Relaxed structures: Sn2Ge3C

In Sn2Ge3C, every Sn atom was replaced by Si or Pb. Each began in the structure of Sn2Ge3C, and the atoms and the lattice relaxed within its symmetry.

Sn2Ge3C (Imm2), relaxed in AM05 (VASP):
{"group": "Imm2", "cell": {"a": 3.907, "b": 11.916, "c": 5.707}, "sites": [["C", "2b", 0, 0.5, 0.9967], ["Ge", "2a", 0, 0, 0.6727], ["Ge", "4d", 0, 0.3625, 0.7958], ["Sn", "4d", 0, 0.1621, 0.9945]]}

Sn2Ge3C (Imm2), relaxed in MS-PBEl (VASP):
{"group": "Imm2", "cell": {"a": 3.935, "b": 11.89, "c": 5.715}, "sites": [["C", "2b", 0, 0.5, 0.9926], ["Ge", "2a", 0, 0, 0.6725], ["Ge", "4d", 0, 0.362, 0.7961], ["Sn", "4d", 0, 0.1617, 0.9964]]}

Sn2Ge3C (Imm2), relaxed in HSE06 (our DFT code):
{"group": "Imm2", "cell": {"a": 3.911, "b": 11.874, "c": 5.678}, "sites": [["C", "2b", 0, 0.5, 0.0048], ["Ge", "2a", 0, 0, 0.3264], ["Ge", "4d", 0, 0.3628, 0.2047], ["Sn", "4d", 0, 0.1625, 0.0047]]}

Si2Ge3C (Imm2), relaxed in PBEsol (our DFT code):
{"group": "Imm2", "cell": {"a": 3.668, "b": 11.105, "c": 5.234}, "sites": [["C", "2b", 0, 0.5, 0.9975], ["Ge", "2a", 0, 0, 0.7008], ["Ge", "4d", 0, 0.3533, 0.778], ["Si", "4d", 0, 0.1642, 0.9979]]}

Si2Ge3C (Imm2), relaxed in AM05 (VASP):
{"group": "Imm2", "cell": {"a": 3.683, "b": 11.152, "c": 5.257}, "sites": [["C", "2b", 0, 0.5, 0.998], ["Ge", "2a", 0, 0, 0.7014], ["Ge", "4d", 0, 0.3531, 0.7775], ["Si", "4d", 0, 0.1642, 0.9978]]}

Si2Ge3C (Imm2), relaxed in MS-PBEl (VASP):
{"group": "Imm2", "cell": {"a": 3.686, "b": 11.153, "c": 5.241}, "sites": [["C", "2b", 0, 0.5, 0.9959], ["Ge", "2a", 0, 0, 0.7036], ["Ge", "4d", 0, 0.3537, 0.7767], ["Si", "4d", 0, 0.1647, 0.9986]]}

Pb2Ge3C (Imm2), unstable to distortion according to a learned potential, relaxed in AM05 (VASP):
{"group": "Imm2", "cell": {"a": 3.155, "b": 13.884, "c": 6.516}, "sites": [["C", "2b", 0, 0.5, 0.99], ["Ge", "2a", 0, 0, 0.6736], ["Ge", "4d", 0, 0.3737, 0.8452], ["Pb", "4d", 0, 0.1618, 0.948]]}

Pb2Ge3C (Imm2), unstable to distortion according to a learned potential, relaxed in r2SCAN (our DFT code):
{"group": "Imm2", "cell": {"a": 3.168, "b": 13.808, "c": 6.604}, "sites": [["C", "2b", 0, 0.5, 0.9925], ["Ge", "2a", 0, 0, 0.6707], ["Ge", "4d", 0, 0.3752, 0.844], ["Pb", "4d", 0, 0.1599, 0.9494]]}

Pb2Ge3C (Imm2), unstable to distortion according to a learned potential, relaxed in MS-PBEl (VASP):
{"group": "Imm2", "cell": {"a": 3.149, "b": 13.813, "c": 6.613}, "sites": [["C", "2b", 0, 0.5, 0.9914], ["Ge", "2a", 0, 0, 0.6696], ["Ge", "4d", 0, 0.3744, 0.8456], ["Pb", "4d", 0, 0.1596, 0.9489]]}

Pb2Ge3C (Imm2), unstable to distortion according to a learned potential, relaxed in HSE06 (our DFT code):
{"group": "Imm2", "cell": {"a": 3.232, "b": 13.471, "c": 6.541}, "sites": [["C", "2b", 0, 0.5, 0.0131], ["Ge", "2a", 0, 0, 0.3367], ["Ge", "4d", 0, 0.3712, 0.1609], ["Pb", "4d", 0, 0.1581, 0.0392]]}

Pb2Ge3C (Imm2), unstable to distortion according to a learned potential, relaxed in LDA (CP2K):
{"group": "Imm2", "cell": {"a": 3.117, "b": 13.414, "c": 6.422}, "sites": [["C", "2b", 0, 0.5, 0.0055], ["Ge", "2a", 0, 0, 0.3256], ["Ge", "4d", 0, 0.3734, 0.1578], ["Pb", "4d", 0, 0.1608, 0.0516]]}

Pb2Ge3C (Imm2), held on the lattice of Sn2Ge3C, relaxed in PBEsol (our DFT code):
{"group": "Imm2", "cell": {"a": 3.893, "b": 11.867, "c": 5.684}, "sites": [["C", "2b", 0, 0.5, 0.0035], ["Ge", "2a", 0, 0, 0.6562], ["Ge", "4d", 0, 0.3656, 0.8054], ["Pb", "4d", 0, 0.16, 0.9898]]}

Pb2Ge3C (Imm2), held on the lattice of Sn2Ge3C, relaxed in AM05 (VASP):
{"group": "Imm2", "cell": {"a": 3.909, "b": 11.915, "c": 5.705}, "sites": [["C", "2b", 0, 0.5, 0.9956], ["Ge", "2a", 0, 0, 0.3434], ["Ge", "4d", 0, 0.3654, 0.1951], ["Pb", "4d", 0, 0.16, 0.0104]]}

Pb2Ge3C (Imm2), held on the lattice of Sn2Ge3C, relaxed in r2SCAN (our DFT code):
{"group": "Imm2", "cell": {"a": 3.929, "b": 11.898, "c": 5.685}, "sites": [["C", "2b", 0, 0.5, 0.9999], ["Ge", "2a", 0, 0, 0.6629], ["Ge", "4d", 0, 0.3657, 0.8016], ["Pb", "4d", 0, 0.1616, 0.992]]}

Pb2Ge3C (Imm2), held on the lattice of Sn2Ge3C, relaxed in MS-PBEl (VASP):
{"group": "Imm2", "cell": {"a": 3.935, "b": 11.891, "c": 5.714}, "sites": [["C", "2b", 0, 0.5, 0.9987], ["Ge", "2a", 0, 0, 0.3411], ["Ge", "4d", 0, 0.3659, 0.1969], ["Pb", "4d", 0, 0.1608, 0.0082]]}

Pb2Ge3C (Imm2), held on the lattice of Sn2Ge3C, relaxed in HSE06 (our DFT code):
{"group": "Imm2", "cell": {"a": 3.912, "b": 11.873, "c": 5.68}, "sites": [["C", "2b", 0, 0.5, 0.001], ["Ge", "2a", 0, 0, 0.6636], ["Ge", "4d", 0, 0.3658, 0.801], ["Pb", "4d", 0, 0.1619, 0.9917]]}

Pb2Ge3C (Imm2), held on the lattice of Sn2Ge3C, relaxed in LDA (CP2K):
{"group": "Imm2", "cell": {"a": 3.853, "b": 11.684, "c": 5.574}, "sites": [["C", "2b", 0, 0.5, 0.0028], ["Ge", "2a", 0, 0, 0.3329], ["Ge", "4d", 0, 0.3642, 0.201], ["Pb", "4d", 0, 0.1615, 0.0061]]}
